Relaxed structures: ZrPdGe

Films of ZrPdGe with (110) faces were cut to different thicknesses. Each has the bulk's composition, and bare surfaces. Indices refer to the conventional cell of the ordered crystal (F-43m). The in-plane lattice was held at the bulk's, and all atoms relaxed.

ZrPdGe (F-43m), relaxed in r2SCAN:
{"group": "F-43m", "cell": {"a": 6.133}, "sites": [["Ge", "4b", 0, 0, 0.5], ["Pd", "4c", 0.25, 0.25, 0.25], ["Zr", "4a", 0, 0, 0]]}

The (110) surface of ZrPdGe (F-43m), 4.3 Å film, relaxed in r2SCAN:
6
Lattice="6.1331 0 0 0 4.3368 0 0 0 15.1538" pbc="T T F"
Pd 4.573 0 6.334
Ge 0.122 2.168 6.527
Zr 2.971 2.168 6.777
Zr 6.038 0 8.376
Ge 3.188 0 8.626
Pd 1.507 2.168 8.82

The (110) surface of ZrPdGe (F-43m), 4.3 Å film, relaxed in PBEsol:
6
Lattice="6.0915 0 0 0 4.3073 0 0 0 15.1538" pbc="T T F"
Pd 4.559 0 6.356
Ge 0.096 2.154 6.536
Zr 2.959 2.154 6.759
Zr 6.005 0 8.394
Ge 3.142 0 8.618
Pd 1.513 2.154 8.798

The (110) surface of ZrPdGe (F-43m), 6.5 Å film, relaxed in r2SCAN:
9
Lattice="6.1331 0 0 0 4.3368 0 0 0 17.3076" pbc="T T F"
Zr 3.032 2.168 6.491
Ge 6.125 2.168 6.503
Pd 4.573 0 6.564
Zr 0.021 0 8.654
Ge 3.071 0 8.654
Pd 1.646 2.168 8.654
Pd 4.573 0 10.743
Zr 3.032 2.168 10.817
Ge 6.125 2.168 10.805

The (110) surface of ZrPdGe (F-43m), 6.5 Å film, relaxed in PBEsol:
9
Lattice="6.0915 0 0 0 4.3073 0 0 0 17.3076" pbc="T T F"
Zr 3.02 2.154 6.498
Ge 6.052 2.154 6.542
Pd 4.552 0 6.568
Zr 0.03 0 8.654
Ge 3.068 0 8.654
Pd 1.633 2.154 8.654
Pd 4.552 0 10.74
Zr 3.02 2.154 10.809
Ge 6.052 2.154 10.766

The (110) surface of ZrPdGe (F-43m), 8.6 Å film, relaxed in r2SCAN:
12
Lattice="6.1331 0 0 0 4.3368 0 0 0 19.4613" pbc="T T F"
Ge 0.063 2.168 6.45
Pd 4.553 0 6.522
Zr 2.958 2.168 6.57
Zr 0.022 0 8.546
Ge 3.08 0 8.625
Pd 1.591 2.168 8.73
Pd 4.657 0 10.731
Ge 0.013 2.168 10.837
Zr 3.088 2.168 10.915
Zr 6.025 0 12.892
Pd 1.486 2.168 12.94
Ge 3.129 0 13.012

The (110) surface of ZrPdGe (F-43m), 8.6 Å film, relaxed in PBEsol:
12
Lattice="6.0915 0 0 0 4.3073 0 0 0 19.4613" pbc="T T F"
Pd 4.533 0 6.547
Ge 0.022 2.154 6.491
Zr 2.953 2.154 6.572
Zr 0.025 0 8.577
Ge 3.068 0 8.635
Pd 1.582 2.154 8.716
Pd 4.627 0 10.745
Ge 0.022 2.154 10.827
Zr 3.071 2.154 10.884
Zr 5.999 0 12.889
Pd 1.487 2.154 12.914
Ge 3.068 0 12.97

The (110) surface of ZrPdGe (F-43m), 10.8 Å film, relaxed in r2SCAN:
15
Lattice="6.1331 0 0 0 4.3368 0 0 0 21.6151" pbc="T T F"
Pd 4.557 0 6.546
Zr 2.996 2.168 6.501
Ge 6.086 2.168 6.512
Zr 0.021 0 8.619
Ge 3.077 0 8.62
Pd 1.604 2.168 8.662
Pd 4.619 0 10.808
Ge 0.035 2.168 10.808
Zr 3.131 2.168 10.808
Zr 0.021 0 12.997
Ge 3.077 0 12.995
Pd 1.604 2.168 12.953
Pd 4.557 0 15.069
Zr 2.996 2.168 15.114
Ge 6.086 2.168 15.103

The (110) surface of ZrPdGe (F-43m), 10.8 Å film, relaxed in PBEsol:
15
Lattice="6.0915 0 0 0 4.3073 0 0 0 21.6151" pbc="T T F"
Zr 2.994 2.154 6.515
Pd 4.534 0 6.569
Ge 5.996 2.154 6.576
Zr 0.03 0 8.646
Ge 3.067 0 8.639
Pd 1.593 2.154 8.663
Pd 4.592 0 10.808
Ge 0.039 2.154 10.808
Zr 3.104 2.154 10.808
Zr 0.03 0 12.969
Ge 3.067 0 12.976
Pd 1.593 2.154 12.952
Pd 4.534 0 15.046
Ge 5.996 2.154 15.039
Zr 2.994 2.154 15.1
